Relaxed structures: RhTaO4

In RhTaO4, every Ta atom was replaced by V or Nb. Each began in the structure of RhTaO4, and the atoms and the lattice relaxed within its symmetry.

RhTaO4 (I41md), relaxed in r2SCAN (our DFT code):
{"group": "I4_1md", "cell": {"a": 6.681, "c": 6.031}, "sites": [["O", "8b", 0, 0.1971, 0.4917], ["O", "8b", 0, 0.2016, 0.01], ["Rh", "4a", 0, 0, 0.7502], ["Ta", "4a", 0, 0, 0.2373]]}

RhTaO4 (I41md), relaxed in LDA (VASP):
{"group": "I4_1md", "cell": {"a": 6.649, "c": 5.909}, "sites": [["O", "8b", 0, 0.1969, 0.4943], ["O", "8b", 0, 0.2063, 0.0085], ["Rh", "4a", 0, 0, 0.751], ["Ta", "4a", 0, 0, 0.2343]]}

RhTaO4 (I41md), relaxed in r2SCAN+rVV10 (our DFT code):
{"group": "I4_1md", "cell": {"a": 6.664, "c": 6.019}, "sites": [["O", "8b", 0, 0.1972, 0.4921], ["O", "8b", 0, 0.2019, 0.0097], ["Rh", "4a", 0, 0, 0.7502], ["Ta", "4a", 0, 0, 0.2371]]}

RhVO4 (I41md), relaxed in r2SCAN (our DFT code):
{"group": "I4_1md", "cell": {"a": 6.483, "c": 5.781}, "sites": [["O", "8b", 0, 0.1904, 0.4812], ["O", "8b", 0, 0.201, 0.0205], ["Rh", "4a", 0, 0, 0.7531], ["V", "4a", 0, 0, 0.2344]]}

RhVO4 (I41md), relaxed in PBEsol (our DFT code):
{"group": "I4_1md", "cell": {"a": 6.49, "c": 5.708}, "sites": [["O", "8b", 0, 0.1899, 0.4822], ["O", "8b", 0, 0.2044, 0.0201], ["Rh", "4a", 0, 0, 0.7548], ["V", "4a", 0, 0, 0.2315]]}

RhVO4 (I41md), relaxed in r2SCAN+rVV10 (our DFT code):
{"group": "I4_1md", "cell": {"a": 6.463, "c": 5.773}, "sites": [["O", "8b", 0, 0.191, 0.4815], ["O", "8b", 0, 0.2012, 0.0202], ["Rh", "4a", 0, 0, 0.753], ["V", "4a", 0, 0, 0.2345]]}

RhNbO4 (I41md), relaxed in r2SCAN (our DFT code):
{"group": "I4_1md", "cell": {"a": 6.701, "c": 5.99}, "sites": [["Nb", "4a", 0, 0, 0.2336], ["O", "8b", 0, 0.1955, 0.4929], ["O", "8b", 0, 0.2043, 0.0105], ["Rh", "4a", 0, 0, 0.7506]]}

RhNbO4 (I41md), relaxed in PBEsol (our DFT code):
{"group": "I4_1md", "cell": {"a": 6.705, "c": 5.901}, "sites": [["Nb", "4a", 0, 0, 0.2312], ["O", "8b", 0, 0.1955, 0.4939], ["O", "8b", 0, 0.2079, 0.0101], ["Rh", "4a", 0, 0, 0.7517]]}

RhNbO4 (I41md), relaxed in LDA (VASP):
{"group": "I4_1md", "cell": {"a": 6.685, "c": 5.895}, "sites": [["Nb", "4a", 0, 0, 0.2301], ["O", "8b", 0, 0.1949, 0.4975], ["O", "8b", 0, 0.2097, 0.007], ["Rh", "4a", 0, 0, 0.7518]]}

RhNbO4 (I41md), relaxed in r2SCAN+rVV10 (our DFT code):
{"group": "I4_1md", "cell": {"a": 6.685, "c": 5.978}, "sites": [["Nb", "4a", 0, 0, 0.2335], ["O", "8b", 0, 0.1958, 0.4933], ["O", "8b", 0, 0.2046, 0.0101], ["Rh", "4a", 0, 0, 0.7506]]}

RhVO4 (I41md), held on the lattice of RhTaO4, relaxed in r2SCAN (our DFT code):
{"group": "I4_1md", "cell": {"a": 6.681, "c": 6.032}, "sites": [["O", "8b", 0, 0.1825, 0.4782], ["O", "8b", 0, 0.1967, 0.0233], ["Rh", "4a", 0, 0, 0.7523], ["V", "4a", 0, 0, 0.2355]]}

RhVO4 (I41md), held on the lattice of RhTaO4, relaxed in PBEsol (our DFT code):
{"group": "I4_1md", "cell": {"a": 6.69, "c": 5.946}, "sites": [["O", "8b", 0, 0.1813, 0.4795], ["O", "8b", 0, 0.2009, 0.0228], ["Rh", "4a", 0, 0, 0.7542], ["V", "4a", 0, 0, 0.2321]]}

RhVO4 (I41md), held on the lattice of RhTaO4, relaxed in r2SCAN+rVV10 (our DFT code):
{"group": "I4_1md", "cell": {"a": 6.664, "c": 6.019}, "sites": [["O", "8b", 0, 0.1833, 0.4786], ["O", "8b", 0, 0.1971, 0.023], ["Rh", "4a", 0, 0, 0.7524], ["V", "4a", 0, 0, 0.2354]]}
